Relaxed structures: Bi2Pd

One point defect at a time was put into Bi2Pd: Bi-on-Pd antisite; Bi vacancy; Pd-on-Bi antisite. The perfect cell has 24 atoms. Its lattice was held, and the atoms relaxed.

Bi2Pd (Pa-3), relaxed in r2SCAN:
{"group": "Pa-3", "cell": {"a": 6.774}, "sites": [["Bi", "8c", 0.1307, 0.6307, 0.8693], ["Pd", "4a", 0, 0, 0]]}

Bi2Pd (Pa-3), relaxed in PBEsol:
{"group": "Pa-3", "cell": {"a": 6.712}, "sites": [["Bi", "8c", 0.1321, 0.6321, 0.8679], ["Pd", "4a", 0, 0, 0]]}

A neutral Bi-on-Pd antisite in Bi2Pd (Pa-3), 24-atom cell, relaxed in r2SCAN:
{"group": "R-3", "cell": {"a": 9.58, "c": 23.467}, "sites": [["Bi", "3a", 0, 0, 0], ["Bi", "6c", 0, 0, 0.1853], ["Bi", "6c", 0, 0, 0.3158], ["Bi", "18f", 0.0054, 0.2772, 0.9321], ["Bi", "18f", 0.0092, 0.2554, 0.4392], ["Pd", "3b", 0, 0, 0.5], ["Pd", "9d", 0, 0.5, 0.5], ["Pd", "9e", 0, 0.5, 0]]}

A neutral Bi-on-Pd antisite in Bi2Pd (Pa-3), 24-atom cell, relaxed in PBEsol:
{"group": "R-3", "cell": {"a": 9.492, "c": 23.251}, "sites": [["Bi", "3a", 0, 0, 0], ["Bi", "6c", 0, 0, 0.1847], ["Bi", "6c", 0, 0, 0.3167], ["Bi", "18f", 0.0069, 0.2777, 0.9323], ["Bi", "18f", 0.0112, 0.2565, 0.4394], ["Pd", "3b", 0, 0, 0.5], ["Pd", "9d", 0, 0.5, 0.5], ["Pd", "9e", 0, 0.5, 0]]}

A neutral Bi vacancy in Bi2Pd (Pa-3), 24-atom cell, relaxed in r2SCAN:
{"group": "R3", "cell": {"a": 9.58, "c": 23.467}, "sites": [["Bi", "3a", 0, 0, 0.185], ["Bi", "3a", 0, 0, 0.3164], ["Bi", "3a", 0, 0, 0.705], ["Bi", "9b", 0.0022, 0.7523, 0.0597], ["Bi", "9b", 0.0079, 0.2521, 0.9347], ["Bi", "9b", 0.0174, 0.2675, 0.4397], ["Bi", "9b", 0.0955, 0.677, 0.2284], ["Pd", "3a", 0, 0, 0.4971], ["Pd", "3a", 0, 0, 0.9974], ["Pd", "9b", 0.1607, 0.8207, 0.8321], ["Pd", "9b", 0.1663, 0.3395, 0.333]]}

A neutral Bi vacancy in Bi2Pd (Pa-3), 24-atom cell, relaxed in PBEsol:
{"group": "R3", "cell": {"a": 9.492, "c": 23.251}, "sites": [["Bi", "3a", 0, 0, 0.1839], ["Bi", "3a", 0, 0, 0.3173], ["Bi", "3a", 0, 0, 0.7148], ["Bi", "9b", 0.0007, 0.7514, 0.0582], ["Bi", "9b", 0.0112, 0.2546, 0.9341], ["Bi", "9b", 0.0198, 0.2691, 0.4402], ["Bi", "9b", 0.0963, 0.6786, 0.2283], ["Pd", "3a", 0, 0, 0.4968], ["Pd", "3a", 0, 0, 0.9961], ["Pd", "9b", 0.1568, 0.8202, 0.8309], ["Pd", "9b", 0.1661, 0.3414, 0.3332]]}

A neutral Pd-on-Bi antisite in Bi2Pd (Pa-3), 24-atom cell, relaxed in r2SCAN:
{"group": "R3", "cell": {"a": 9.58, "c": 23.467}, "sites": [["Bi", "3a", 0, 0, 0.1833], ["Bi", "3a", 0, 0, 0.315], ["Bi", "3a", 0, 0, 0.7232], ["Bi", "9b", 0.0052, 0.2497, 0.9306], ["Bi", "9b", 0.0103, 0.2615, 0.4382], ["Bi", "9b", 0.0877, 0.6692, 0.7227], ["Bi", "9b", 0.0967, 0.6811, 0.2278], ["Pd", "3a", 0, 0, 0.4971], ["Pd", "3a", 0, 0, 0.8429], ["Pd", "3a", 0, 0, 0.9923], ["Pd", "9b", 0.1587, 0.8212, 0.8293], ["Pd", "9b", 0.1656, 0.339, 0.3336]]}

A neutral Pd-on-Bi antisite in Bi2Pd (Pa-3), 24-atom cell, relaxed in PBEsol:
{"group": "R3", "cell": {"a": 9.492, "c": 23.251}, "sites": [["Bi", "3a", 0, 0, 0.1818], ["Bi", "3a", 0, 0, 0.3163], ["Bi", "3a", 0, 0, 0.7326], ["Bi", "9b", 0.0098, 0.2562, 0.93], ["Bi", "9b", 0.0112, 0.2619, 0.4379], ["Bi", "9b", 0.0897, 0.6712, 0.7206], ["Bi", "9b", 0.0969, 0.6812, 0.227], ["Pd", "3a", 0, 0, 0.496], ["Pd", "3a", 0, 0, 0.8546], ["Pd", "3a", 0, 0, 0.9892], ["Pd", "9b", 0.155, 0.8207, 0.8277], ["Pd", "9b", 0.1666, 0.3411, 0.3333]]}
